Relaxed structures: AlB3N4

In AlB3N4, every N atom was replaced by P or As. Each began in the structure of AlB3N4, and the atoms and the lattice relaxed within its symmetry.

AlB3N4 (Imm2), unstable to distortion according to a learned potential, relaxed in PBE+D3(BJ) (GPAW) (doubtful):
{"group": "Imm2", "cell": {"a": 2.641, "b": 12.554, "c": 4.717}, "sites": [["Al", "2b", 0, 0.5, 0.979], ["B", "2a", 0, 0, 0.9841], ["B", "4d", 0, 0.2506, 0.6812], ["N", "2a", 0, 0, 0.6946], ["N", "2b", 0, 0.5, 0.618], ["N", "4d", 0, 0.2482, 0.3475]]}
